Relaxed structures: Ge4TeSe3

In Ge4TeSe3, a fraction x of the Ge atoms was replaced by Pb. Every composition used one cell of 8 atoms with 4 of these sites, and the atoms and the lattice relaxed.

Ge4TeSe3 (R3m), relaxed in PBE (our DFT code):
{"group": "R3m", "cell": {"a": 8.094, "c": 10.617}, "sites": [["Ge", "3a", 0, 0, 0.4889], ["Ge", "9b", 0.0174, 0.5087, 0.493], ["Se", "9b", 0.167, 0.334, 0.3637], ["Te", "3a", 0, 0, 0.0249]]}

Ge4TeSe3 (R3m), relaxed in LDA (GPAW):
{"group": "R3m", "cell": {"a": 7.904, "c": 9.937}, "sites": [["Ge", "3a", 0, 0, 0.4936], ["Ge", "9b", 0.0155, 0.5078, 0.4991], ["Se", "9b", 0.0004, 0.5002, 0.023], ["Te", "3a", 0, 0, 0.0241]]}

Ge4TeSe3 (R3m), relaxed in r2SCAN (our DFT code):
{"group": "R3m", "cell": {"a": 7.98, "c": 10.915}, "sites": [["Ge", "3a", 0, 0, 0.4877], ["Ge", "9b", 0.014, 0.507, 0.4895], ["Se", "9b", 0.1672, 0.3343, 0.3684], ["Te", "3a", 0, 0, 0.0226]]}

Pb2Ge2TeSe3 (Cm), relaxed in LDA (GPAW):
{"group": "Cm", "cell": {"a": 8.461, "b": 8.27, "c": 6.057, "beta": 91.03}, "sites": [["Ge", "4b", 0.2489, 0.2297, 0.9761], ["Pb", "2a", 0.0019, 0, 0.4859], ["Pb", "2a", 0.0043, 0.5, 0.517], ["Se", "2a", 0.0403, 0, 0.998], ["Se", "4b", 0.2567, 0.2466, 0.5535], ["Te", "2a", 0.0263, 0.5, 0.0239]]}

Pb4TeSe3 (R3m), relaxed in PBE (our DFT code):
{"group": "R3m", "cell": {"a": 8.936, "c": 11.097}, "sites": [["Pb", "3a", 0, 0, 0.496], ["Pb", "9b", 0.0149, 0.5074, 0.5019], ["Se", "9b", 0.1671, 0.3342, 0.3531], ["Te", "3a", 0, 0, 0.0232]]}

Pb4TeSe3 (R3m), relaxed in LDA (GPAW):
{"group": "R3m", "cell": {"a": 8.658, "c": 10.615}, "sites": [["Pb", "3a", 0, 0, 0.5044], ["Pb", "9b", 0.007, 0.5035, 0.5076], ["Se", "9b", 0.0005, 0.5002, 0.0129], ["Te", "3a", 0, 0, 0.0183]]}

Pb4TeSe3 (R3m), relaxed in r2SCAN (our DFT code):
{"group": "R3m", "cell": {"a": 8.875, "c": 11.056}, "sites": [["Pb", "3a", 0, 0, 0.4955], ["Pb", "9b", 0.0144, 0.5072, 0.5014], ["Se", "9b", 0.1672, 0.3344, 0.3539], ["Te", "3a", 0, 0, 0.0225]]}
